Relaxed structures: LiCl

Films of LiCl with (110) faces were cut to different thicknesses. Each has the bulk's composition, and bare surfaces. The in-plane lattice was held at the bulk's, and all atoms relaxed.

The (110) surface of LiCl (Fm-3m), 5.4 Å film, relaxed in PBEsol (Quantum ESPRESSO):
6
Lattice="3.5804 0 0 0 5.0635 0 0 0 16.5871" pbc="T T F"
Cl 1.79 0 6.506
Li 1.79 2.532 6.71
Li 0 0 8.294
Cl 0 2.532 8.294
Li 1.79 2.532 9.878
Cl 1.79 0 10.081

The (110) surface of LiCl (Fm-3m), 9.0 Å film, relaxed in PBEsol (Quantum ESPRESSO) (doubtful):
10
Lattice="3.5804 0 0 0 5.0635 0 0 0 20.1742" pbc="T T F"
Cl 1.79 0 6.489
Li 1.79 2.532 6.764
Li 0 0 8.157
Cl 0 2.532 8.297
Cl 1.79 0 10.087
Li 1.79 2.532 10.087
Cl 0 2.532 11.877
Li 0 0 12.017
Li 1.79 2.532 13.41
Cl 1.79 0 13.685

The (110) surface of LiCl (Fm-3m), 12.6 Å film, relaxed in PBEsol (Quantum ESPRESSO) (doubtful):
14
Lattice="3.5804 0 0 0 5.0635 0 0 0 23.7612" pbc="T T F"
Cl 1.79 0 6.484
Li 1.79 2.532 6.781
Li 0 0 8.128
Cl 0 2.532 8.305
Cl 1.79 0 10.086
Li 1.79 2.532 10.15
Li 0 0 11.881
Cl 0 2.532 11.881
Li 1.79 2.532 13.612
Cl 1.79 0 13.675
Cl 0 2.532 15.456
Li 0 0 15.633
Li 1.79 2.532 16.981
Cl 1.79 0 17.277

The (110) surface of LiCl (Fm-3m), 16.1 Å film, relaxed in PBEsol (Quantum ESPRESSO) (doubtful):
18
Lattice="3.5804 0 0 0 5.0635 0 0 0 27.3483" pbc="T T F"
Cl 1.79 0 6.484
Li 1.79 2.532 6.787
Li 0 0 8.123
Cl 0 2.532 8.31
Cl 1.79 0 10.086
Li 1.79 2.532 10.169
Li 0 0 11.853
Cl 0 2.532 11.89
Cl 1.79 0 13.674
Li 1.79 2.532 13.674
Li 0 0 15.495
Cl 0 2.532 15.459
Li 1.79 2.532 17.18
Cl 1.79 0 17.262
Cl 0 2.532 19.039
Li 0 0 19.225
Li 1.79 2.532 20.562
Cl 1.79 0 20.864
